Relaxed structures: ZnV2O4

In ZnV2O4, one Zn atom in 4 was replaced by Cu or Cd. All runs used one cell of 28 atoms, in which the atoms and the lattice relaxed.

ZnV2O4 (I41/amd), spin-polarized, not the ground state, relaxed in r2SCAN:
{"group": "I4_1/amd", "origin": 2, "cell": {"a": 5.923, "c": 8.375}, "sites": [["O", "16h", 0, 0.0197, 0.2598], ["V", "8d", 0, 0, 0.5], ["Zn", "4a", 0, 0.25, 0.875]]}

ZnV2O4 (I41/amd), spin-polarized, not the ground state, relaxed in r2SCAN+D3(BJ)-ATM:
{"group": "I4_1/amd", "origin": 2, "cell": {"a": 5.911, "c": 8.357}, "sites": [["O", "16h", 0, 0.0195, 0.2597], ["V", "8d", 0, 0, 0.5], ["Zn", "4a", 0, 0.25, 0.875]]}

Cu substituting for Zn in ZnV2O4 (I41/amd), 1 in 4, spin-polarized, not the ground state, relaxed in r2SCAN:
{"group": "P-4m2", "cell": {"a": 5.909, "c": 8.373}, "sites": [["Cu", "1a", 0, 0, 0], ["O", "4j", 0, 0.2312, 0.615], ["O", "4j", 0, 0.2713, 0.1396], ["O", "4k", 0.2288, 0.5, 0.3668], ["O", "4k", 0.2714, 0.5, 0.8853], ["V", "4j", 0, 0.2485, 0.3747], ["V", "4k", 0.2455, 0.5, 0.1256], ["Zn", "1c", 0.5, 0.5, 0.5], ["Zn", "2g", 0, 0.5, 0.7532]]}

Cu substituting for Zn in ZnV2O4 (I41/amd), 1 in 4, spin-polarized, not the ground state, relaxed in r2SCAN+D3(BJ)-ATM:
{"group": "P-4m2", "cell": {"a": 5.897, "c": 8.356}, "sites": [["Cu", "1a", 0, 0, 0], ["O", "4j", 0, 0.2316, 0.615], ["O", "4j", 0, 0.2707, 0.1394], ["O", "4k", 0.2288, 0.5, 0.367], ["O", "4k", 0.2714, 0.5, 0.8851], ["V", "4j", 0, 0.2483, 0.3746], ["V", "4k", 0.2451, 0.5, 0.1255], ["Zn", "1c", 0.5, 0.5, 0.5], ["Zn", "2g", 0, 0.5, 0.7532]]}

Cd substituting for Zn in ZnV2O4 (I41/amd), 1 in 4, spin-polarized, not the ground state, relaxed in r2SCAN:
{"group": "P-4m2", "cell": {"a": 5.998, "c": 8.391}, "sites": [["Cd", "1a", 0, 0, 0], ["O", "4j", 0, 0.2263, 0.6215], ["O", "4j", 0, 0.287, 0.1492], ["O", "4k", 0.2278, 0.5, 0.3731], ["O", "4k", 0.2686, 0.5, 0.8864], ["V", "4j", 0, 0.252, 0.3856], ["V", "4k", 0.2562, 0.5, 0.1317], ["Zn", "1c", 0.5, 0.5, 0.5], ["Zn", "2g", 0, 0.5, 0.7527]]}

Cd substituting for Zn in ZnV2O4 (I41/amd), 1 in 4, spin-polarized, not the ground state, relaxed in PBEsol:
{"group": "P-4m2", "cell": {"a": 5.916, "c": 8.46}, "sites": [["Cd", "1a", 0, 0, 0], ["O", "4j", 0, 0.2291, 0.6191], ["O", "4j", 0, 0.2871, 0.1503], ["O", "4k", 0.2324, 0.5, 0.369], ["O", "4k", 0.2634, 0.5, 0.8897], ["V", "4j", 0, 0.2532, 0.3839], ["V", "4k", 0.2604, 0.5, 0.1316], ["Zn", "1c", 0.5, 0.5, 0.5], ["Zn", "2g", 0, 0.5, 0.7519]]}

Cd substituting for Zn in ZnV2O4 (I41/amd), 1 in 4, spin-polarized, not the ground state, relaxed in r2SCAN+D3(BJ)-ATM:
{"group": "P-4m2", "cell": {"a": 5.986, "c": 8.37}, "sites": [["Cd", "1a", 0, 0, 0], ["O", "4j", 0, 0.2264, 0.6218], ["O", "4j", 0, 0.287, 0.149], ["O", "4k", 0.228, 0.5, 0.3732], ["O", "4k", 0.2684, 0.5, 0.8863], ["V", "4j", 0, 0.252, 0.3856], ["V", "4k", 0.2564, 0.5, 0.1318], ["Zn", "1c", 0.5, 0.5, 0.5], ["Zn", "2g", 0, 0.5, 0.7525]]}
